Relaxed structures: LaCrGe3

Biaxial strain was applied to LaCrGe3 in the (10-10) plane. Positive strain is tensile. The atoms and the rest of the lattice relaxed, so that the only stress is the imposed one.

LaCrGe3 (P63/mmc), -3% biaxial strain in the (10-10) plane, spin-polarized, relaxed in PBEsol (GPAW):
{"group": "Cmcm", "cell": {"a": 5.948, "b": 10.8, "c": 5.482}, "sites": [["Cr", "4a", 0, 0, 0], ["Ge", "4c", 0, 0.1896, 0.75], ["Ge", "8g", 0.2163, 0.4009, 0.75], ["La", "4c", 0, 0.3394, 0.25]]}

LaCrGe3 (P63/mmc), -1.5% biaxial strain in the (10-10) plane, spin-polarized, relaxed in PBEsol (GPAW):
{"group": "Cmcm", "cell": {"a": 6.04, "b": 10.707, "c": 5.567}, "sites": [["Cr", "4a", 0, 0, 0], ["Ge", "4c", 0, 0.1902, 0.75], ["Ge", "8g", 0.215, 0.4028, 0.75], ["La", "4c", 0, 0.3364, 0.25]]}

LaCrGe3 (P63/mmc), +1.5% biaxial strain in the (10-10) plane, spin-polarized, relaxed in PBEsol (GPAW):
{"group": "Cmcm", "cell": {"a": 6.224, "b": 10.54, "c": 5.737}, "sites": [["Cr", "4a", 0, 0, 0], ["Ge", "4c", 0, 0.1916, 0.75], ["Ge", "8g", 0.2126, 0.4062, 0.75], ["La", "4c", 0, 0.3304, 0.25]]}

LaCrGe3 (P63/mmc), +3% biaxial strain in the (10-10) plane, spin-polarized, relaxed in PBEsol (GPAW):
{"group": "Cmcm", "cell": {"a": 6.316, "b": 10.466, "c": 5.822}, "sites": [["Cr", "4a", 0, 0, 0], ["Ge", "4c", 0, 0.1923, 0.75], ["Ge", "8g", 0.2119, 0.4077, 0.75], ["La", "4c", 0, 0.3276, 0.25]]}

LaCrGe3 (P63/mmc), +3% biaxial strain in the (10-10) plane, other dimensions held, spin-polarized, relaxed in PBEsol (GPAW):
{"group": "Cmcm", "cell": {"a": 6.316, "b": 10.621, "c": 5.822}, "sites": [["Cr", "4a", 0, 0, 0], ["Ge", "4c", 0, 0.1918, 0.75], ["Ge", "8g", 0.2126, 0.4066, 0.75], ["La", "4c", 0, 0.3295, 0.25]]}
